Relaxed structures: TiTaSi4

In TiTaSi4, one Ta atom in 5 was replaced by Sn or W. All runs used one cell of 30 atoms, in which the atoms and the lattice relaxed.

Sn substituting for Ta in TiTaSi4 (C2), 1 in 5, relaxed in PBEsol (VASP):
30
Lattice="-3.5886 -1.7848 -6.9159 3.5886 1.7848 -6.9159 3.5873 -7.1366 0" pbc="T T T"
Ti 1.77 -3.595 -12.394
Si 3.622 -7.068 -10.495
Si -0.035 -3.637 -10.495
Si 1.854 -1.799 -10.494
Si 1.793 -5.353 -10.392
Si 3.596 -3.598 -10.441
Ta -0.053 -5.361 -8.414
Ta 3.64 -5.344 -8.414
Sn 0 -1.784 -8.415
Ta 3.576 -1.825 -8.415
Si 1.778 -7.074 -7.611
Si -1.836 -3.61 -7.63
Si 1.809 -3.632 -7.611
Si 5.382 -3.568 -7.619
Si 1.835 0.041 -7.63
Si -0.003 -7.108 -5.989
Si 3.605 -7.099 -5.983
Si -0.018 -3.606 -5.983
Si 3.59 -3.597 -5.989
Si 3.588 0.001 -6.011
Ti 1.793 -5.353 -5.454
Ti 5.406 -5.325 -5.478
Ti -1.799 -1.77 -5.492
Ti 1.799 -1.798 -5.492
Si 1.734 0.015 -3.578
Si 1.821 -7.117 -3.516
Si 3.579 -5.323 -3.525
Si 1.766 -3.588 -3.516
Si 0 -1.784 -3.502
Ta 3.599 -7.095 -1.499

W substituting for Ta in TiTaSi4 (C2), 1 in 5, relaxed in PBEsol (VASP):
30
Lattice="-3.5629 -1.758 -6.7891 3.5629 1.758 -6.7891 3.5682 -7.0427 0" pbc="T T T"
Ti 1.786 -3.515 -12.163
Si 3.568 -7.041 -10.247
Si 1.785 -5.281 -10.23
Si 0.003 -3.522 -10.247
Si 3.565 -3.518 -10.234
Si 1.782 -1.761 -10.22
W 0.001 -1.76 -8.316
Ta 0.009 -5.279 -8.232
Ta 3.561 -5.284 -8.232
Ta 3.573 -1.754 -8.225
Si 1.802 -7.068 -7.537
Si -1.754 -3.492 -7.535
Si 1.768 -3.495 -7.537
Si 5.348 -3.523 -7.522
Si 1.756 -0.028 -7.535
Si 0.008 -7.044 -5.912
Si 0.006 -3.514 -5.893
Si 3.563 -3.519 -5.912
Si -0.004 -0.007 -5.893
Si 3.564 -0.002 -5.928
Ti 1.785 -5.281 -5.385
Ti 5.347 -5.29 -5.374
Ti -1.78 -1.762 -5.371
Ti 1.782 -1.758 -5.371
Si 1.785 -7.04 -3.434
Si 3.568 -5.286 -3.444
Si 1.785 -3.523 -3.434
Si 0.001 -1.76 -3.442
Si 1.783 -0.002 -3.431
Ta -0.008 -0.008 -1.436
